Relaxed structures: TaMo4

Films of TaMo4 with (010) faces were cut to different thicknesses. Each has the bulk's composition, and bare surfaces. Indices refer to the conventional cell of the ordered crystal (Fmmm). On the cubic axes of the simpler crystal in which Mo and Ta aren't told apart, (010) is of the type {110}. The in-plane lattice was held at the bulk's, and all atoms relaxed.

TaMo4 (Fmmm), relaxed in LDA (VASP):
{"group": "Fmmm", "cell": {"a": 3.141, "b": 4.462, "c": 22.127}, "sites": [["Mo", "8i", 0, 0, 0.2007], ["Mo", "8i", 0, 0, 0.3976], ["Ta", "4a", 0, 0, 0]]}

The (010) surface of TaMo4 (Fmmm), 4.5 Å film, relaxed in LDA (VASP):
10
Lattice="11.1745 0 0 -0.4414 3.1096 0 0 0 15.2312" pbc="T T F"
Ta -0.221 1.555 6.433
Mo 2.122 0.301 6.609
Mo 8.611 2.808 6.609
Mo 6.615 0.939 6.665
Mo 4.118 2.171 6.665
Mo 4.339 0.616 8.567
Mo 8.832 1.254 8.622
Mo 1.902 1.856 8.622
Mo 6.394 2.494 8.567
Ta 0 0 8.798

The (010) surface of TaMo4 (Fmmm), 6.7 Å film, relaxed in LDA (VASP):
15
Lattice="11.1745 0 0 -0.4414 3.1096 0 0 0 17.4624" pbc="T T F"
Ta -0.221 1.555 6.414
Mo 2.233 0.317 6.576
Mo 6.576 0.933 6.623
Mo 4.157 2.176 6.623
Mo 8.5 2.793 6.576
Ta 0 0 8.731
Mo 4.366 0.62 8.731
Mo 8.772 1.245 8.731
Mo 1.961 1.864 8.731
Mo 6.367 2.49 8.731
Mo 6.576 0.933 10.839
Mo 4.157 2.176 10.839
Mo 2.233 0.317 10.887
Mo 8.5 2.793 10.887
Ta -0.221 1.555 11.049

The (010) surface of TaMo4 (Fmmm), 8.9 Å film, relaxed in LDA (VASP):
20
Lattice="11.1745 0 0 -0.4414 3.1096 0 0 0 19.6935" pbc="T T F"
Ta -0.221 1.555 6.423
Mo 2.24 0.318 6.593
Mo 6.561 0.931 6.618
Mo 4.172 2.178 6.618
Mo 8.493 2.792 6.593
Ta 0 0 8.694
Mo 4.385 0.622 8.744
Mo 8.742 1.241 8.72
Mo 1.991 1.869 8.72
Mo 6.348 2.487 8.744
Mo 6.569 0.932 10.95
Mo 4.164 2.177 10.95
Mo 2.212 0.314 10.973
Ta -0.221 1.555 11
Mo 8.521 2.796 10.973
Mo 4.393 0.623 13.076
Mo 8.713 1.237 13.1
Mo 2.02 1.873 13.1
Mo 6.341 2.486 13.076
Ta 0 0 13.271
